Relaxed structures: NbMo2RuN4

One point defect at a time was put into NbMo2RuN4: Nb vacancy; Ru-on-Mo antisite (site 2 of 2); Ru vacancy. The perfect cell has 32 atoms. Its lattice was held, and the atoms relaxed.

NbMo2RuN4 (P3m1), relaxed in r2SCAN (our DFT code):
{"group": "P3m1", "cell": {"a": 2.895, "c": 11.278}, "sites": [["Mo", "1a", 0, 0, 0.5019], ["Mo", "1a", 0, 0, 0.7521], ["N", "1b", "1/3", "2/3", 0.1153], ["N", "1b", "1/3", "2/3", 0.3745], ["N", "1c", "2/3", "1/3", 0.6325], ["N", "1c", "2/3", "1/3", 0.8646], ["Nb", "1a", 0, 0, 0.2488], ["Ru", "1a", 0, 0, 0.0102]]}

NbMo2RuN4 (P3m1), relaxed in SG4 (VASP):
{"group": "P3m1", "cell": {"a": 2.867, "c": 11.198}, "sites": [["Mo", "1a", 0, 0, 0.2477], ["Mo", "1a", 0, 0, 0.4983], ["N", "1b", "1/3", "2/3", 0.6258], ["N", "1b", "1/3", "2/3", 0.8817], ["N", "1c", "2/3", "1/3", 0.1332], ["N", "1c", "2/3", "1/3", 0.3684], ["Nb", "1a", 0, 0, 0.7518], ["Ru", "1a", 0, 0, 0.9931]]}

A neutral Nb vacancy in NbMo2RuN4 (P3m1), 32-atom cell, relaxed in r2SCAN (our DFT code):
{"group": "P3m1", "cell": {"a": 5.791, "c": 11.278}, "sites": [["Mo", "1a", 0, 0, 0.2496], ["Mo", "1a", 0, 0, 0.5122], ["Mo", "3d", 0.5009, 0.0019, 0.2488], ["Mo", "3d", 0.5097, 0.0193, 0.4995], ["N", "1b", "1/3", "2/3", 0.1373], ["N", "1b", "1/3", "2/3", 0.3711], ["N", "1c", "2/3", "1/3", 0.6318], ["N", "1c", "2/3", "1/3", 0.8766], ["N", "3d", 0.1694, 0.3388, 0.8871], ["N", "3d", 0.17, 0.3399, 0.6183], ["N", "3d", 0.3333, 0.1667, 0.367], ["N", "3d", 0.3344, 0.1672, 0.1366], ["Nb", "3d", 0.0102, 0.5051, 0.75], ["Ru", "1a", 0, 0, 0.9754], ["Ru", "3d", 0.0012, 0.5006, 0.9909]]}

A neutral Nb vacancy in NbMo2RuN4 (P3m1), 32-atom cell, relaxed in PBEsol (our DFT code):
{"group": "P3m1", "cell": {"a": 5.744, "c": 11.208}, "sites": [["Mo", "1b", "1/3", "2/3", 0.249], ["Mo", "1b", "1/3", "2/3", 0.5099], ["Mo", "3d", 0.3226, 0.1613, 0.4992], ["Mo", "3d", 0.3315, 0.1657, 0.2488], ["N", "1a", 0, 0, 0.6296], ["N", "1a", 0, 0, 0.8746], ["N", "1c", "2/3", "1/3", 0.1361], ["N", "1c", "2/3", "1/3", 0.3702], ["N", "3d", 0.1658, 0.3317, 0.1358], ["N", "3d", 0.1668, 0.3336, 0.368], ["N", "3d", 0.5025, 0.005, 0.6201], ["N", "3d", 0.5026, 0.0053, 0.887], ["Nb", "3d", 0.3419, 0.171, 0.7497], ["Ru", "1b", "1/3", "2/3", 0.9773], ["Ru", "3d", 0.3338, 0.1669, 0.992]]}

A neutral Nb vacancy in NbMo2RuN4 (P3m1), 32-atom cell, relaxed in SG4 (VASP):
{"group": "P3m1", "cell": {"a": 5.734, "c": 11.198}, "sites": [["Mo", "1a", 0, 0, 0.2488], ["Mo", "1a", 0, 0, 0.5097], ["Mo", "3d", 0.5009, 0.0017, 0.2487], ["Mo", "3d", 0.5044, 0.0087, 0.4993], ["N", "1b", "1/3", "2/3", 0.1357], ["N", "1b", "1/3", "2/3", 0.3699], ["N", "1c", "2/3", "1/3", 0.6295], ["N", "1c", "2/3", "1/3", 0.8743], ["N", "3d", 0.1688, 0.3377, 0.6208], ["N", "3d", 0.1689, 0.3377, 0.8865], ["N", "3d", 0.333, 0.1665, 0.368], ["N", "3d", 0.3351, 0.1675, 0.1354], ["Nb", "3d", 0.0084, 0.5042, 0.7498], ["Ru", "1a", 0, 0, 0.9792], ["Ru", "3d", 0.0005, 0.5003, 0.992]]}

A neutral Ru-on-Mo antisite (site 2 of 2) in NbMo2RuN4 (P3m1), 32-atom cell, relaxed in r2SCAN (our DFT code):
{"group": "P3m1", "cell": {"a": 5.791, "c": 11.278}, "sites": [["Mo", "1a", 0, 0, 0.2545], ["Mo", "3d", 0.0238, 0.5119, 0.4991], ["Mo", "3d", 0.502, 0.0041, 0.2449], ["N", "1b", "1/3", "2/3", 0.1337], ["N", "1b", "1/3", "2/3", 0.3635], ["N", "1c", "2/3", "1/3", 0.6183], ["N", "1c", "2/3", "1/3", 0.8888], ["N", "3d", 0.1693, 0.3387, 0.8753], ["N", "3d", 0.1696, 0.3391, 0.6258], ["N", "3d", 0.3263, 0.1631, 0.1316], ["N", "3d", 0.3449, 0.1724, 0.3643], ["Nb", "1a", 0, 0, 0.7586], ["Nb", "3d", 0.0001, 0.5, 0.7518], ["Ru", "1a", 0, 0, 0.0107], ["Ru", "1a", 0, 0, 0.5151], ["Ru", "3d", 0.002, 0.501, 0.9928]]}

A neutral Ru-on-Mo antisite (site 2 of 2) in NbMo2RuN4 (P3m1), 32-atom cell, relaxed in PBEsol (our DFT code):
{"group": "P3m1", "cell": {"a": 5.744, "c": 11.208}, "sites": [["Mo", "1a", 0, 0, 0.2551], ["Mo", "3d", 0.0162, 0.5081, 0.4984], ["Mo", "3d", 0.5017, 0.0033, 0.2451], ["N", "1b", "1/3", "2/3", 0.1324], ["N", "1b", "1/3", "2/3", 0.3647], ["N", "1c", "2/3", "1/3", 0.6197], ["N", "1c", "2/3", "1/3", 0.886], ["N", "3d", 0.1692, 0.3383, 0.6256], ["N", "3d", 0.1695, 0.3391, 0.8741], ["N", "3d", 0.3264, 0.1632, 0.1313], ["N", "3d", 0.3449, 0.1724, 0.3655], ["Nb", "1a", 0, 0, 0.7584], ["Nb", "3d", 0, 0.5, 0.7514], ["Ru", "1a", 0, 0, 0.0123], ["Ru", "1a", 0, 0, 0.5131], ["Ru", "3d", 0.0015, 0.5008, 0.9945]]}

A neutral Ru-on-Mo antisite (site 2 of 2) in NbMo2RuN4 (P3m1), 32-atom cell, relaxed in SG4 (VASP):
{"group": "P3m1", "cell": {"a": 5.734, "c": 11.198}, "sites": [["Mo", "1a", 0, 0, 0.2549], ["Mo", "3d", 0.0143, 0.5072, 0.4985], ["Mo", "3d", 0.5016, 0.0032, 0.2452], ["N", "1b", "1/3", "2/3", 0.132], ["N", "1b", "1/3", "2/3", 0.3649], ["N", "1c", "2/3", "1/3", 0.6206], ["N", "1c", "2/3", "1/3", 0.8851], ["N", "3d", 0.1691, 0.3382, 0.6259], ["N", "3d", 0.1694, 0.3388, 0.8742], ["N", "3d", 0.3267, 0.1633, 0.1312], ["N", "3d", 0.3446, 0.1723, 0.3657], ["Nb", "1a", 0, 0, 0.7582], ["Nb", "3d", 0, 0.5, 0.7514], ["Ru", "1a", 0, 0, 0.0114], ["Ru", "1a", 0, 0, 0.5128], ["Ru", "3d", 0.0013, 0.5007, 0.9947]]}

A neutral Ru vacancy in NbMo2RuN4 (P3m1), 32-atom cell, relaxed in r2SCAN (our DFT code):
{"group": "P3m1", "cell": {"a": 5.791, "c": 11.278}, "sites": [["Mo", "1a", 0, 0, 0.2392], ["Mo", "1a", 0, 0, 0.5009], ["Mo", "3d", 0.5016, 0.0032, 0.2456], ["Mo", "3d", 0.5109, 0.0218, 0.4998], ["N", "1b", "1/3", "2/3", 0.1229], ["N", "1b", "1/3", "2/3", 0.3669], ["N", "1c", "2/3", "1/3", 0.6285], ["N", "1c", "2/3", "1/3", 0.8775], ["N", "3d", 0.1662, 0.3324, 0.6253], ["N", "3d", 0.1703, 0.3407, 0.8788], ["N", "3d", 0.3324, 0.1662, 0.3653], ["N", "3d", 0.3374, 0.1687, 0.1317], ["Nb", "1a", 0, 0, 0.7671], ["Nb", "3d", 0.005, 0.5025, 0.7557], ["Ru", "3d", 0.5036, 0.0072, 0.9993]]}

A neutral Ru vacancy in NbMo2RuN4 (P3m1), 32-atom cell, relaxed in PBEsol (our DFT code):
{"group": "P3m1", "cell": {"a": 5.744, "c": 11.208}, "sites": [["Mo", "1b", "1/3", "2/3", 0.2389], ["Mo", "1b", "1/3", "2/3", 0.5004], ["Mo", "3d", 0.3235, 0.1617, 0.4998], ["Mo", "3d", 0.33, 0.165, 0.246], ["N", "1a", 0, 0, 0.6258], ["N", "1a", 0, 0, 0.876], ["N", "1c", "2/3", "1/3", 0.1254], ["N", "1c", "2/3", "1/3", 0.3657], ["N", "3d", 0.0011, 0.5005, 0.626], ["N", "3d", 0.1649, 0.3298, 0.1299], ["N", "3d", 0.1674, 0.3349, 0.3659], ["N", "3d", 0.5036, 0.0072, 0.8797], ["Nb", "1b", "1/3", "2/3", 0.7663], ["Nb", "3d", 0.3371, 0.1686, 0.7556], ["Ru", "3d", 0.3287, 0.1643, 0.0003]]}

A neutral Ru vacancy in NbMo2RuN4 (P3m1), 32-atom cell, relaxed in SG4 (VASP):
{"group": "P3m1", "cell": {"a": 5.734, "c": 11.198}, "sites": [["Mo", "1a", 0, 0, 0.2388], ["Mo", "1a", 0, 0, 0.5004], ["Mo", "3d", 0.5017, 0.0033, 0.246], ["Mo", "3d", 0.5038, 0.0076, 0.4999], ["N", "1b", "1/3", "2/3", 0.1252], ["N", "1b", "1/3", "2/3", 0.3655], ["N", "1c", "2/3", "1/3", 0.6256], ["N", "1c", "2/3", "1/3", 0.8759], ["N", "3d", 0.1661, 0.3322, 0.6265], ["N", "3d", 0.1702, 0.3403, 0.8796], ["N", "3d", 0.3317, 0.1659, 0.366], ["N", "3d", 0.3366, 0.1683, 0.1295], ["Nb", "1a", 0, 0, 0.7661], ["Nb", "3d", 0.0036, 0.5018, 0.7557], ["Ru", "3d", 0.5022, 0.0043, 0.0003]]}
